Relaxed structures: BaSbBr

Films of BaSbBr with (010) faces were cut to different thicknesses. Each has the bulk's composition, and bare surfaces. Indices refer to the conventional cell of the ordered crystal (Fdd2). The in-plane lattice was held at the bulk's, and all atoms relaxed.

The (010) surface of BaSbBr (Fdd2), 5.1 Å film, relaxed in PBEsol (VASP):
6
Lattice="5.1505 0 0 -2.5752 8.575 0 0 0 15.5621" pbc="T T F"
Sb -2.051 8.394 6.459
Br 0.735 4.436 6.607
Ba 3.247 2.176 6.811
Ba -0.615 6.463 8.751
Br 4.598 0.149 8.955
Sb 1.812 4.107 9.103

The (010) surface of BaSbBr (Fdd2), 7.7 Å film, relaxed in PBEsol (VASP):
9
Lattice="5.1505 0 0 -2.5752 8.575 0 0 0 18.1241" pbc="T T F"
Ba 2.806 2.103 6.583
Br 0.319 4.209 6.619
Sb -2.424 8.272 6.782
Br 4.507 0.975 9.062
Sb 1.931 4.17 9.062
Ba -0.644 6.417 9.062
Sb 1.136 8.272 11.342
Ba 1.057 2.103 11.541
Br 3.543 4.209 11.505

The (010) surface of BaSbBr (Fdd2), 10.2 Å film, relaxed in PBEsol (VASP):
12
Lattice="5.1505 0 0 -2.5752 8.575 0 0 0 20.6862" pbc="T T F"
Sb 2.618 8.098 6.658
Br 0.445 4.032 6.757
Ba 2.922 2.035 6.933
Ba -0.274 6.572 8.703
Br -0.132 0.71 9.104
Sb 2.147 4.278 9.346
Sb 0.859 8.565 11.341
Br -1.42 4.997 11.582
Ba 1.014 2.285 11.983
Ba 1.634 6.322 13.753
Br -0.842 8.32 13.929
Sb 3.906 3.811 14.028

The (010) surface of BaSbBr (Fdd2), 12.8 Å film, relaxed in PBEsol (VASP):
15
Lattice="5.1505 0 0 -2.5752 8.575 0 0 0 23.2483" pbc="T T F"
Br 0.275 4.185 6.623
Sb 2.664 8.192 6.633
Ba 2.775 2.047 6.701
Ba -0.781 6.466 9.024
Br 4.441 0.586 9.066
Sb 1.75 4.205 9.056
Ba 0.644 2.226 11.624
Br 3.219 4.528 11.624
Sb 0.644 8.341 11.624
Br 1.997 0.586 14.182
Sb -0.462 4.205 14.192
Ba 2.069 6.466 14.224
Ba 3.663 2.047 16.547
Br 1.013 4.185 16.626
Sb -1.377 8.192 16.615
